Crystal record: K3TaBi2O9 (P4/mmm)

K3TaBi2O9 was modelled from K3TaNb2O9 (P4/mmm; itself made from KNbO3 by substitution) by replacing Nb by Bi.

Structure relaxed by r2SCAN in the program VASP. Relaxed separately: the machine-learned potential PET-OMat-S.

Computing times, on virtual CPUs of a shared server
Method | k-points | One run
r2SCAN (VASP) | 9×9×3 | not given
r2SCAN (GPAW) | 9×9×3 | 11 min on 8 CPUs
TPSS (VASP) | 9×9×3 | not given
PET-OMat-S | n/a | under 1 s on 1 CPU
One run is the wall time to compute the 15-atom cell from scratch, at fixed geometry with those k-points, plus any analysis of its bands, orbitals and charges, which differs between methods.

A machine-learned potential finds that this structure, once disturbed, distorts and gains at least 10 meV per atom. The density of states is a broadened average over interpolated bands, and can be 20% or more from the value at the Fermi level itself. The orbitals' densities at the program's own Fermi level add up to more than the r2SCAN density of states. Two such values in three are over 10% too low, and some by half.

The crystal is tetragonal (P4/mmm). Its primitive cell in extended XYZ format, in Å:
15
Lattice="0 2.9144 -2.9144 0 2.9144 2.9144 12.3894 0 0" pbc="T T T"
O 0 1.457 1.457
O 0 1.457 -1.457
O 10.439 2.914 0
O 4.06 1.457 1.457
O 4.06 1.457 -1.457
O 1.95 2.914 0
O 8.329 1.457 1.457
O 8.329 1.457 -1.457
O 6.195 2.914 0
K 10.375 0 0
K 2.014 0 0
K 6.195 0 0
Bi 4.088 2.914 0
Bi 8.301 2.914 0
Ta 0 2.914 0

Property | r2SCAN | PET-OMat-S
Formation energy (eV/atom) | −1.798 | n/a
Volume per atom (Å³) | 14.03 | 14.75
Bulk modulus (GPa) | n/a | 101
Density of states within 0.4 eV of E_F (states/eV per atom) | 0.14 | n/a

It has no band gap in r2SCAN, and the states at the Fermi level are mainly O p.

At 0 K, PET-OMat-S finds it unstable, with imaginary vibration at the zone centre (down to 214i cm⁻¹).